Relaxed structures: AgCu3O2

Films of AgCu3O2 with (110) faces were cut to different thicknesses. Each has the bulk's composition, and bare surfaces. Indices refer to the conventional cell of the ordered crystal (Cmce). The in-plane lattice was held at the bulk's, and all atoms relaxed.

The (110) surface of AgCu3O2 (Cmce), 4.4 Å film, relaxed in PBEsol (Quantum ESPRESSO) (doubtful: the cells may differ in a second way, such as a distortion that only some of them made, so their differences needn't come from the stated change):
12
Lattice="8.3672 0 0 0 4.4916 0 0 0 17.146" pbc="T T F"
O 2.657 2.838 6.401
Cu 4.258 2.839 7.289
Cu 2.021 1.715 7.676
Cu 2.021 3.963 7.674
O 5.893 2.843 8.04
Ag 8.251 2.841 8.383
Ag 4.067 0.594 8.763
O 1.71 0.592 9.106
Cu 6.205 1.72 9.47
Cu 6.205 3.963 9.472
Cu 0.075 0.596 9.857
O 6.841 0.597 10.745

The (110) surface of AgCu3O2 (Cmce), 8.8 Å film, relaxed in PBEsol (Quantum ESPRESSO) (doubtful: the cells may differ in a second way, such as a distortion that only some of them made, so their differences needn't come from the stated change):
24
Lattice="8.3672 0 0 0 4.4916 0 0 0 21.541" pbc="T T F"
O 5.418 2.341 7.253
O 2.166 3.801 7.597
Ag 0.013 2.649 7.702
Cu 3.847 3.005 7.661
Cu 2.293 1.088 8.105
Cu 6.353 1.147 8.13
O 7.493 4.441 8.911
Cu 1.962 3.151 9.347
Ag 4.25 0.356 9.615
Cu 0.239 1.072 9.838
Cu 6.5 3.293 9.925
O 5.485 1.993 10.735
O 1.301 2.234 10.806
Cu 2.317 0.935 11.616
Cu 4.422 3.155 11.703
Ag 0.067 3.872 11.926
Cu 6.146 1.077 12.194
O 3.309 4.279 12.63
Cu 2.17 3.08 13.411
Cu 6.476 3.14 13.436
Ag 4.196 1.579 13.839
O 6.35 0.427 13.944
Cu 8.03 1.223 13.88
O 1.234 1.887 14.288
